Computed properties of MgGa2O4 (Pnma)

MgGa2O4 was derived from CaGa2O4 (Pnma) by replacing Ca by Mg.

Method
Structure relaxed by r2SCAN in the program VASP. Also run on that structure: G0W0@PBE (VASP). Relaxed separately: PBEsol (VASP).

Computing times, on virtual CPUs of a shared Intel Xeon server
Method | k-points | One run
r2SCAN (VASP) | 2×7×2 | 3.7 min on 6 CPUs
PBEsol (VASP) | 2×7×2 | 4.9 min on 2 CPUs
HSE06 (VASP) | 1×4×1 | 4.4 min on 8 CPUs
MN12-SX (VASP) | 1×4×1 | 4.8 min on 8 CPUs
G0W0@PBE (VASP) | 1×4×1 | 8.3 min on 16 CPUs
evGW0@r2SCAN (VASP) | 1×4×1 | 8.8 min on 16 CPUs
One run is the wall time to compute the 28-atom cell from scratch, at fixed geometry with those k-points, plus any analysis of its bands, orbitals and charges, which differs between methods.

The G0W0@PBE gap is rough, as its basis and k-mesh aren't fully converged.

Structure
The crystal is orthorhombic, Pnma (No. 62), with a = 9.039 Å, b = 2.890 Å, c = 10.167 Å. Its sites are O 4c (0.094, 1/4, 0.4310), 4c (0.302, 1/4, 0.1774), 4c (0.378, 1/4, 0.4644), 4c (0.050, 3/4, 0.2202); Mg 4c (0.246, 3/4, 0.3488); Ga 4c (0.062, 1/4, 0.6182), 4c (0.090, 1/4, 0.1025). Mg has 7 O at 2.16 to 2.32 Å; Ga has 6 O at 1.91 to 2.08 Å.

Properties
Band gap (eV): r2SCAN gives 3.80, G0W0@PBE gives 4.89, PBEsol gives 2.97
Formation energy (eV/atom): r2SCAN gives −2.303, PBEsol gives −2.154
Volume per atom (Å³): r2SCAN gives 9.48, PBEsol gives 9.52
Harmonic-mean electron mass (m_e): r2SCAN gives 0.285, PBEsol gives 0.260
Harmonic-mean hole mass (m_e): PBEsol gives 5.15

In r2SCAN the gap is indirect; the valence edge is mainly O p; the conduction edge is mainly Ga s and O s. The self-consistent evGW0@r2SCAN in the program VASP gives a band gap of 5.50 eV. The tight-binding model GFN1-xTB has no result, as it relaxes the crystal to another structure.

Experiment
A sample of this composition has been made, with a cell that fits Fd-3m (Zhang et al., 2022).

Stability
At 0 K, the machine-learned potential SevenNet-0 finds no imaginary vibration in a supercell of 56 atoms.